Relaxed structures: RuCu3Al4

In RuCu3Al4, one Al atom in 16 was replaced by Si, Ga or In. All runs used one cell of 32 atoms, in which the atoms and the lattice relaxed.

RuCu3Al4 (P4/mmm), relaxed in r2SCAN+D3(BJ)-ATM:
{"group": "P4/mmm", "cell": {"a": 4.158, "c": 5.941}, "sites": [["Al", "4i", 0, 0.5, 0.2492], ["Cu", "1b", 0, 0, 0.5], ["Cu", "1c", 0.5, 0.5, 0], ["Cu", "1d", 0.5, 0.5, 0.5], ["Ru", "1a", 0, 0, 0]]}

Si substituting for Al in RuCu3Al4 (P4/mmm), 1 in 16, relaxed in r2SCAN:
32
Lattice="0 8.3143 0 -8.3253 0 0 4.1627 4.1572 5.9739" pbc="T T T"
Cu -6.253 2.079 0.013
Cu -2.072 2.079 0.013
Ru 0 0.091 0.085
Ru 0 4.066 0.085
Al -4.163 6.236 1.449
Al -4.163 2.079 1.499
Si 0 2.079 1.509
Al -6.215 4.169 1.488
Al -2.11 4.169 1.488
Al 0 6.236 1.483
Al -6.215 8.303 1.488
Al -2.11 8.303 1.488
Cu -2.06 2.079 2.984
Cu 2.06 2.079 2.984
Cu 0 4.11 2.973
Cu -4.163 4.157 2.982
Cu -6.224 6.236 2.961
Cu -2.101 6.236 2.961
Cu -4.163 8.315 2.982
Cu 0 8.361 2.973
Al -4.163 6.236 4.449
Al 0 6.236 4.435
Al -2.101 4.16 4.489
Al 2.101 4.16 4.489
Al -2.101 8.312 4.489
Al 2.101 8.312 4.489
Al -4.163 10.393 4.511
Al 0 10.393 4.521
Ru 0 4.19 5.936
Ru 0 8.281 5.936
Cu -2.092 10.393 5.973
Cu 2.092 10.393 5.973

Si substituting for Al in RuCu3Al4 (P4/mmm), 1 in 16, relaxed in PBEsol:
32
Lattice="0 8.3087 0 -8.3201 0 0 4.1601 4.1543 5.9618" pbc="T T T"
Cu -6.25 2.077 0.015
Cu -2.07 2.077 0.015
Ru 0 0.088 0.095
Ru 0 4.066 0.095
Al -4.16 6.232 1.442
Al -4.16 2.077 1.489
Si 0 2.077 1.507
Al -6.207 4.167 1.486
Al -2.113 4.167 1.486
Al 0 6.232 1.488
Al -6.207 8.296 1.486
Al -2.113 8.296 1.486
Cu -2.063 2.077 2.976
Cu 2.064 2.077 2.976
Cu 0 4.105 2.967
Cu -4.16 4.156 2.976
Cu -6.213 6.232 2.956
Cu -2.107 6.232 2.956
Cu -4.16 8.307 2.976
Cu 0 8.358 2.967
Al -4.16 6.232 4.448
Al 0 6.232 4.424
Al -2.103 4.157 4.48
Al 2.103 4.157 4.48
Al -2.103 8.306 4.48
Al 2.103 8.306 4.48
Al -4.16 10.386 4.503
Al 0 10.386 4.506
Ru 0 4.185 5.915
Ru 0 8.278 5.915
Cu -2.092 10.386 5.961
Cu 2.092 10.386 5.961

Si substituting for Al in RuCu3Al4 (P4/mmm), 1 in 16, relaxed in r2SCAN+D3(BJ)-ATM:
32
Lattice="0 8.2904 0 -8.3001 0 0 4.15 4.1452 5.948" pbc="T T T"
Cu -6.234 2.073 0.014
Cu -2.066 2.073 0.014
Ru 0 0.085 0.085
Ru 0 4.06 0.085
Al -4.15 6.218 1.447
Al -4.15 2.073 1.49
Si 0 2.073 1.501
Al -6.196 4.157 1.484
Al -2.104 4.157 1.484
Al 0 6.218 1.48
Al -6.196 8.278 1.484
Al -2.104 8.278 1.484
Cu -2.055 2.073 2.967
Cu 2.055 2.073 2.967
Cu -4.15 4.145 2.97
Cu 0 4.099 2.96
Cu -6.205 6.218 2.952
Cu -2.095 6.218 2.952
Cu -4.15 8.291 2.97
Cu 0 8.337 2.96
Al -4.15 6.218 4.432
Al 0 6.218 4.418
Al -2.095 4.147 4.468
Al 2.095 4.147 4.468
Al -2.095 8.288 4.468
Al 2.095 8.288 4.468
Al -4.15 10.363 4.488
Al 0 10.363 4.496
Ru 0 4.174 5.909
Ru 0 8.261 5.909
Cu -2.086 10.363 5.947
Cu 2.086 10.363 5.947

Si substituting for Al in RuCu3Al4 (P4/mmm), 1 in 16, relaxed in HSE06:
32
Lattice="0 8.3333 0 -8.347 0 0 4.1735 4.1667 6.025" pbc="T T T"
Cu -6.264 2.083 0.006
Cu -2.083 2.083 0.006
Ru 0 0.113 0.116
Ru 0 4.054 0.116
Al -4.173 6.25 1.431
Al -4.173 2.083 1.486
Si 0 2.083 1.531
Al -6.224 4.177 1.484
Al -2.123 4.177 1.484
Al 0 6.25 1.483
Al -6.224 8.323 1.484
Al -2.123 8.323 1.484
Cu 0 4.121 3.003
Cu -4.173 4.163 3.001
Cu -6.226 6.25 2.977
Cu -2.121 6.25 2.977
Cu -4.173 8.337 3.001
Cu 0 8.379 3.003
Cu -2.092 10.417 3.025
Cu 2.092 10.417 3.025
Al -2.117 4.169 4.545
Al 2.117 4.169 4.545
Al -4.173 6.25 4.505
Al 0 6.25 4.469
Al -2.117 8.331 4.545
Al 2.117 8.331 4.545
Al -4.173 10.417 4.581
Al 0 10.417 4.572
Ru 0 4.211 5.964
Ru 0 8.289 5.964
Cu -2.095 10.417 6.023
Cu 2.095 10.417 6.023

Ga substituting for Al in RuCu3Al4 (P4/mmm), 1 in 16, relaxed in r2SCAN:
32
Lattice="0 8.3334 0 -8.3291 0 0 4.1645 4.1667 5.9872" pbc="T T T"
Al -4.165 2.083 1.485
Al -6.241 4.174 1.489
Al -2.088 4.174 1.489
Al -4.165 6.25 1.492
Al 0 6.25 1.459
Al -6.241 8.326 1.489
Al -2.088 8.326 1.489
Ga 0 2.083 1.56
Cu -4.165 4.148 2.992
Cu 0 4.191 2.997
Cu -2.065 6.25 2.98
Cu 2.065 6.25 2.98
Cu 0 8.309 2.997
Cu -4.165 8.352 2.992
Cu -6.22 10.417 3.011
Cu -2.109 10.417 3.011
Al -2.085 4.168 4.495
Al 2.085 4.168 4.495
Al -4.165 6.25 4.456
Al 0 6.25 4.498
Al -2.085 8.332 4.495
Al 2.085 8.332 4.495
Al -4.165 10.417 4.528
Al 0 10.417 4.504
Ru -4.165 4.196 5.983
Ru 0 4.177 5.983
Cu -2.091 6.25 5.984
Cu 2.091 6.25 5.984
Ru -4.165 8.304 5.983
Ru 0 8.323 5.983
Cu -2.072 10.417 5.983
Cu 2.072 10.417 5.983

Ga substituting for Al in RuCu3Al4 (P4/mmm), 1 in 16, relaxed in PBEsol:
32
Lattice="0 8.3229 0 -8.3187 0 0 4.1593 4.1614 5.9788" pbc="T T T"
Al -4.159 2.081 1.481
Al -6.234 4.168 1.487
Al -2.085 4.168 1.487
Al -4.159 6.242 1.493
Al 0 6.242 1.456
Al -6.234 8.317 1.487
Al -2.085 8.317 1.487
Ga 0 2.081 1.558
Cu -4.159 4.139 2.988
Cu 0 4.188 2.992
Cu -2.06 6.242 2.976
Cu 2.06 6.242 2.976
Cu -4.159 8.345 2.988
Cu 0 8.296 2.992
Cu -6.21 10.404 3.006
Cu -2.109 10.404 3.006
Al -4.159 6.242 4.45
Al -2.082 4.163 4.489
Al 2.082 4.163 4.489
Al 0 6.242 4.494
Al -2.082 8.321 4.489
Al 2.082 8.321 4.489
Al -4.159 10.404 4.523
Al 0 10.404 4.494
Ru -4.159 4.191 5.975
Ru 0 4.169 5.975
Cu -2.091 6.242 5.976
Cu 2.091 6.242 5.976
Ru -4.159 8.293 5.975
Ru 0 8.315 5.975
Cu -2.067 10.404 5.975
Cu 2.067 10.404 5.975

Ga substituting for Al in RuCu3Al4 (P4/mmm), 1 in 16, relaxed in r2SCAN+D3(BJ)-ATM:
32
Lattice="0 8.3175 0 -8.3134 0 0 4.1567 4.1588 5.949" pbc="T T T"
Al -4.157 2.079 1.476
Ga 0 2.079 1.549
Al -6.229 4.166 1.48
Al -2.084 4.166 1.48
Al -4.157 6.238 1.484
Al 0 6.238 1.452
Al -6.229 8.31 1.48
Al -2.084 8.31 1.48
Cu -4.157 4.14 2.973
Cu 0 4.183 2.978
Cu -2.061 6.238 2.963
Cu 2.061 6.238 2.963
Cu -4.157 8.336 2.973
Cu 0 8.293 2.978
Cu -6.209 10.397 2.99
Cu -2.105 10.397 2.99
Al -4.157 6.238 4.43
Al -2.081 4.16 4.466
Al 2.081 4.16 4.466
Al 0 6.238 4.469
Al -2.081 8.316 4.466
Al 2.081 8.316 4.466
Al -4.157 10.397 4.496
Al 0 10.397 4.473
Ru -4.157 4.185 5.945
Ru 0 4.168 5.945
Cu -2.087 6.238 5.946
Cu 2.087 6.238 5.946
Ru -4.157 8.291 5.945
Ru 0 8.309 5.945
Cu -2.068 10.397 5.945
Cu 2.068 10.397 5.945

Ga substituting for Al in RuCu3Al4 (P4/mmm), 1 in 16, relaxed in HSE06:
32
Lattice="0 8.3554 0 -8.3503 0 0 4.1751 4.1777 6.0375" pbc="T T T"
Ru -4.175 0.02 0
Ru -4.175 4.158 0
Al 0 6.267 1.448
Al -4.175 2.089 1.488
Al -6.26 4.185 1.483
Al -2.091 4.185 1.483
Al -4.175 6.267 1.485
Al -6.26 8.348 1.483
Al -2.091 8.348 1.483
Ga 0 2.089 1.562
Cu -4.175 4.158 3.017
Cu 0 4.205 3.024
Cu -2.069 6.267 3
Cu 2.069 6.267 3
Cu 0 8.328 3.024
Cu -4.175 8.375 3.017
Cu -6.239 10.444 3.043
Cu -2.112 10.444 3.043
Al -4.175 6.267 4.506
Al 0 6.267 4.549
Al -2.089 4.179 4.55
Al 2.089 4.179 4.55
Al -2.089 8.354 4.55
Al 2.089 8.354 4.55
Al -4.175 10.444 4.586
Al 0 10.444 4.566
Ru -4.175 4.211 6.025
Cu -2.096 6.267 6.034
Cu 2.096 6.267 6.034
Ru -4.175 8.322 6.025
Cu -2.075 10.444 6.033
Cu 2.075 10.444 6.033

In substituting for Al in RuCu3Al4 (P4/mmm), 1 in 16, relaxed in r2SCAN:
32
Lattice="0 8.39 0 -8.3693 0 0 4.1846 4.195 6.0211" pbc="T T T"
Ru -4.185 4.21 0.027
Ru -4.185 8.375 0.027
Al 0 6.292 1.43
Al -4.185 2.097 1.468
Al -6.278 4.223 1.488
Al -2.091 4.223 1.488
Al -4.185 6.292 1.535
Al -6.278 8.362 1.488
Al -2.091 8.362 1.488
In 0 2.097 1.615
Cu -4.185 4.15 3.001
Cu -2.028 6.292 3.02
Cu 2.028 6.292 3.02
Cu -4.185 8.435 3.001
Cu 0 4.335 3.059
Cu 0 8.25 3.059
Cu -6.174 10.487 3.064
Cu -2.195 10.487 3.064
Al -2.083 4.198 4.517
Al 2.083 4.198 4.517
Al -4.185 6.292 4.464
Al -2.083 8.387 4.517
Al 2.083 8.387 4.517
Al -4.185 10.487 4.547
Al 0 10.487 4.54
Al 0 6.292 4.592
Ru -4.185 4.172 5.937
Ru -4.185 8.413 5.937
Cu -2.082 6.292 5.978
Cu 2.082 6.292 5.978
Cu -2.07 10.487 5.997
Cu 2.07 10.487 5.997

In substituting for Al in RuCu3Al4 (P4/mmm), 1 in 16, relaxed in PBEsol:
32
Lattice="0 8.379 0 -8.3579 0 0 4.179 4.1895 6.0107" pbc="T T T"
Ru -4.179 4.208 0.033
Ru -4.179 8.361 0.033
Al 0 6.284 1.417
Al -4.179 2.095 1.463
Al -6.274 4.216 1.486
Al -2.084 4.216 1.486
Al -4.179 6.284 1.542
Al -6.274 8.353 1.486
Al -2.084 8.353 1.486
In 0 2.095 1.618
Cu -4.179 4.136 2.995
Cu -2.012 6.284 3.015
Cu 2.012 6.284 3.015
Cu -4.179 8.433 2.995
Cu 0 4.339 3.053
Cu 0 8.229 3.053
Cu -6.161 10.474 3.058
Cu -2.197 10.474 3.058
Al -2.077 4.192 4.509
Al 2.077 4.192 4.509
Al -4.179 6.284 4.45
Al -2.077 8.376 4.509
Al 2.077 8.376 4.509
Al -4.179 10.474 4.542
Al 0 10.474 4.528
Al 0 6.284 4.596
Ru -4.179 4.171 5.921
Ru -4.179 8.397 5.921
Cu -2.086 6.284 5.968
Cu 2.086 6.284 5.968
Cu -2.063 10.474 5.985
Cu 2.063 10.474 5.985

In substituting for Al in RuCu3Al4 (P4/mmm), 1 in 16, relaxed in r2SCAN+D3(BJ)-ATM:
32
Lattice="0 8.3705 0 -8.3487 0 0 4.1744 4.1852 5.9876" pbc="T T T"
Ru -4.174 4.199 0.033
Ru -4.174 8.356 0.033
Al 0 6.278 1.423
Al -4.174 2.093 1.463
Al -6.265 4.213 1.482
Al -2.083 4.213 1.482
Al -4.174 6.278 1.528
Al -6.265 8.343 1.482
Al -2.083 8.343 1.482
In 0 2.093 1.604
Cu -4.174 4.142 2.983
Cu 0 4.323 3.041
Cu -2.022 6.278 3.003
Cu 2.022 6.278 3.003
Cu 0 8.232 3.041
Cu -4.174 8.414 2.983
Cu -6.163 10.463 3.047
Cu -2.186 10.463 3.047
Al -4.174 6.278 4.439
Al -2.075 4.188 4.491
Al 2.075 4.188 4.491
Al -2.075 8.368 4.491
Al 2.075 8.368 4.491
Al -4.174 10.463 4.518
Al 0 10.463 4.516
Al 0 6.278 4.566
Ru -4.174 4.162 5.899
Cu -2.076 6.278 5.945
Cu 2.076 6.278 5.945
Ru -4.174 8.394 5.899
Cu -2.066 10.463 5.964
Cu 2.066 10.463 5.964

In substituting for Al in RuCu3Al4 (P4/mmm), 1 in 16, relaxed in HSE06:
32
Lattice="0 8.4133 0 -8.3961 0 0 4.198 4.2067 6.0653" pbc="T T T"
Ru -4.198 4.224 0.033
Ru -4.198 8.396 0.033
Al 0 6.31 1.42
Al -4.198 2.103 1.468
Al -6.303 4.235 1.48
Al -2.093 4.235 1.48
Al -4.198 6.31 1.532
Al -6.303 8.385 1.48
Al -2.093 8.385 1.48
In 0 2.103 1.615
Cu -4.198 4.167 3.02
Cu -2.033 6.31 3.043
Cu 2.033 6.31 3.043
Cu -4.198 8.453 3.02
Cu 0 4.347 3.088
Cu 0 8.273 3.088
Cu -6.203 10.517 3.084
Cu -2.193 10.517 3.084
Al -4.198 6.31 4.521
Al -2.089 4.213 4.569
Al 2.089 4.213 4.569
Al 0 6.31 4.649
Al -2.089 8.407 4.569
Al 2.089 8.407 4.569
Al -4.198 10.517 4.584
Al 0 10.517 4.59
Ru -4.198 4.174 5.967
Cu -2.089 6.31 6.03
Cu 2.089 6.31 6.03
Ru -4.198 8.446 5.967
Cu -2.075 10.517 6.037
Cu 2.075 10.517 6.037
